SrHfF6 (R-3m)

This crystal was modelled from SrTiF6 (R-3; itself a constructed crystal) by replacing Ti by Hf, then relaxing it anew from a structure of space group R-3m.

We optimised the atoms and lattice with plane-wave r2SCAN in our DFT code, keeping the symmetry. We then ran the hybrid HSE06 (our DFT code) on the result. For comparison we relaxed it with PBEsol (our DFT code).

Computing times, on virtual CPUs of a shared AMD EPYC server
Method | k-points | One run
r2SCAN (our DFT code) | 5×5×5 | 14 s on 1 CPU
PBEsol (our DFT code) | 5×5×5 | 10 s on 1 CPU
r2SCAN+D3(BJ)-ATM (our DFT code) | 5×5×5 | 10 s on 1 CPU
MS0 (VASP) | 5×5×5 | not given
DD-r2SCANH (VASP) | 3×3×3 | not given
HSE06 (our DFT code) | 3×3×3 | 20 s on 1 CPU
RPA@r2SCAN (VASP) | n/a | not given
HSE06+BSE (VASP) | 4×4×4 | not given
One run is the wall time to compute the 8-atom cell from scratch, at fixed geometry with those k-points, plus any analysis of its bands, orbitals and charges, which differs between methods. One run of DD-r2SCANH (VASP) leaves out the run for its permittivity. Semilocal runs correct the energies, forces and stresses of HSE06 (our DFT code) for a coarse k-mesh, and a single run's time leaves them out. The time of a method with +BSE in its name includes its semilocal bands and screening, but not the run whose gap it borrows. The RPA's time for a cell covers about twenty starts of its program, on the primitive cell and several k-meshes, which count as one run.

A machine-learned potential finds that this structure, once disturbed, distorts and gains at least 39 meV per atom. A static permittivity above about 25 can be sensitive to the pseudopotential for Hf. Programs then differ by 10 to 40%, and two that agree can share an error. The HSE06 k-mesh is coarse, which can put its gap about 0.05 eV off.

Property | r2SCAN | HSE06 | PBEsol
Band gap (eV) | 7.59 | 9.03 | 6.70
Formation energy (eV/atom) | −4.101 | n/a | −3.792
Volume per atom (Å³) | 14.07 | n/a | 14.02
Mean static permittivity | 25.4 | n/a | n/a

In r2SCAN the gap is direct; the valence edge is mainly F p. The hybrid DD-r2SCANH in the program VASP disagrees on the band gap, giving 12.21 eV. Excitons were added by the Bethe-Salpeter equation (HSE06+BSE, in VASP), on PBEsol bands moved rigidly to the gap of HSE06. In tests, such excitons' binding energies lay up to 35% above those of published calculations. The ions are held still. In a polar crystal their screening weakens the real binding, at times severalfold if it is well under 1 eV. The equation's k-mesh and limited bands can put its refractive index 5% off, or 10% near the absorption edge. HSE06's gap is often 1 to 3 eV too narrow in a wide-gap crystal, and about 1 eV in a thin film, which puts the excitons too low by as much, and an index up to 15% too high. In HSE06+BSE, the lowest direct exciton's binding energy is 2.36 eV, the lowest bright exciton's energy is 7.15 eV and the mean refractive index at 589 nm is 1.60. The binding energy counts from the smallest direct gap, and that exciton is dark or weak.

A sample of this composition has been made, with a cell that fits Cmme (Keerthisinghe et al., 2023).

At 0 K, r2SCAN finds it unstable, with imaginary vibration at the zone centre (down to 69i cm⁻¹). In r2SCAN another structure, of space group Fm-3m, lies 33 meV/atom lower. The RPA's numerical error is about 5 meV per atom in a crystal with a clear gap and 15 in one without, or at times three times that, so it doesn't resolve smaller differences. Between two structures, the frozen 4f shell of Hf can add up to 5 meV per atom for each 1% by which their volumes differ. In RPA@r2SCAN (VASP), at the r2SCAN geometry, this crystal's formation energy from the elements is −3.992 eV/atom, and another structure, of space group Fm-3m, lies 38 meV/atom lower.

The crystal is trigonal (R-3m). Its primitive cell in POSCAR format:
SrHfF6
1.0
3.6368 2.0997 2.457
-3.6368 2.0997 2.457
0 -4.1994 2.457
F Hf Sr
6 1 1
Direct
0.7926 0.4202 0.7926
0.2074 0.5798 0.2074
0.7926 0.7926 0.4202
0.2074 0.2074 0.5798
0.4202 0.7926 0.7926
0.5798 0.2074 0.2074
0.5 0.5 0.5
0 0 0